Computed properties of Ba6Se5 (C2/m)

This crystal was derived from Ca6S5 (C2/m) by replacing Ca by Ba, then replacing S by Se.

How was it computed?
Structure relaxed by r2SCAN in the program VASP. Relaxed separately: PBEsol (GPAW), the machine-learned potential PET-OMAD-S and SOGGA11 (VASP).

Computing times, on virtual CPUs of a shared Intel Xeon server
Method | k-points | One run
r2SCAN (VASP) | 4×4×4 | not given
r2SCAN (GPAW) | 4×4×4 | 2.3 min on 8 CPUs
PBEsol (GPAW) | 4×4×4 | 3.4 min on 2 CPUs
SOGGA11 (VASP) | 4×4×4 | not given
B3LYP (VASP) | 2×2×2 | not given
HSE06 (VASP) | 2×2×2 | not given
PET-OMAD-S | n/a | under 1 s on 1 CPU
One run is the wall time to compute the 11-atom cell from scratch, at fixed geometry with those k-points, plus any analysis of its bands, orbitals and charges, which differs between methods.

SOGGA11 is a GGA of the Minnesota family, which keeps the gradient expansion to second order and was otherwise fitted to molecules.

Where are the atoms?
data_Ba6Se5
_symmetry_space_group_name_H-M 'C2/m'
_symmetry_Int_Tables_number 12
_cell_length_a 8.134
_cell_length_b 14.084
_cell_length_c 8.135
_cell_angle_alpha 90
_cell_angle_beta 109.48
_cell_angle_gamma 90
loop_
_atom_site_label
_atom_site_fract_x
_atom_site_fract_y
_atom_site_fract_z
Se1 0 0 0
Se2 0 0.3326 0
Se3 0 0.1664 0.5
Ba1 0.7512 0 0.2486
Ba2 0.2491 0.1674 0.2497

Ba has 5 Se at 3.30 to 3.33 Å.

What does the calculation predict?
Method | Formation energy (eV/atom) | Volume per atom (Å³) | Bulk modulus (GPa)
r2SCAN | −2.137 | 39.94 | n/a
PBEsol | −1.825 | 38.28 | n/a
PET-OMAD-S | −1.811 | 37.90 | 30
SOGGA11 | −1.776 | 40.25 | n/a

It has no band gap in r2SCAN.

What is known of its stability?
At 0 K, PET-OMAD-S finds no imaginary vibration at the zone centre.